Crystal record: Ca2CoNi3P4 (P-4m2)

The starting structure is a calculated one from the Alexandria database (agm004532201).

Our DFT code relaxed the cell in PBEsol, with our DFT code's soft PAW datasets, plane waves to 420 eV, Gaussian smearing of 0.1 eV. That geometry also served for r2SCAN (VASP). A copy was also relaxed with the hybrid HSE06 (our DFT code) and the machine-learned potential PET-OMat-S.

Computing times, on virtual CPUs of a shared Intel Xeon server
Method | k-points | One run
PBEsol (our DFT code) | 8×8×4 | 2.6 min on 4 CPUs
r2SCAN (VASP) | 8×8×4 | not given
HSE06 (our DFT code) | 8×8×4 | 4.4 min on 16 CPUs
PET-OMat-S | n/a | under 1 s on 1 CPU
PBEsol+DMFT (w2dynamics) | 10×10×4 | not given
One run is the wall time to compute the 10-atom cell from scratch, at fixed geometry with those k-points, plus any analysis of its bands, orbitals and charges, which differs between methods. DMFT's k-points and times are for primitive cells, which can have fewer atoms, and one run covers its bands and all the iterations of its loop.

The formation energy's elemental references include orthorhombic P. HSE06 tends to make a metal's bands too wide and its moments too large, so a GGA is often nearer to measurement. The density of states is a broadened average over interpolated bands, and can be 20% or more from the value at the Fermi level itself. Bulk Ca2CoNi3P4 was computed with parallel spins. At its relaxed geometry under PBEsol, the lower of two antiparallel starts ends within 15 meV per magnetic atom, so the true order is left open.

The crystal is tetragonal (P-4m2). Its primitive cell in POSCAR format:
Ca2CoNi3P4
1.0
3.8831 0 0
0 3.8831 0
0 0 9.2397
P Ca Co Ni
4 2 1 3
Direct
0.5 0.5 0.5
0 0 0.5
0 0.5 0.8686
0.5 0 0.1314
0 0.5 0.2531
0.5 0 0.7469
0 0 0
0.5 0.5 0
0 0.5 0.6217
0.5 0 0.3783

Property | Method and value
Formation energy (eV/atom) | PBEsol gives −0.884, PET-OMat-S gives −0.808
Spin moment per atom (μB) | PBEsol gives 0.12, HSE06 gives 0.29, r2SCAN gives 0.16
Volume per atom (Å³) | PBEsol gives 13.93, PET-OMat-S gives 14.46
Bulk modulus (GPa) | PET-OMat-S gives 119
Density of states at E_F (states/eV per atom) | PBEsol gives 0.62, HSE06 gives 0.25, r2SCAN gives 0.46

It has no band gap in PBEsol. It has none in HSE06 either. Dynamical mean-field theory (PBEsol+DMFT in w2dynamics; U = 7.3 eV and J = 0.88 eV on Co d; U = 8.5 eV and J = 0.93 eV on Ni d; a static U of 2 eV on P p) describes the paramagnet at 600 K. Such results depend on U and J, and some true Mott insulators stay metals. The paramagnet is a Fermi liquid. It has a mass enhancement of 1.4 and no large unscreened d moment.

At 0 K, PET-OMat-S finds no imaginary vibration in a supercell of 40 atoms.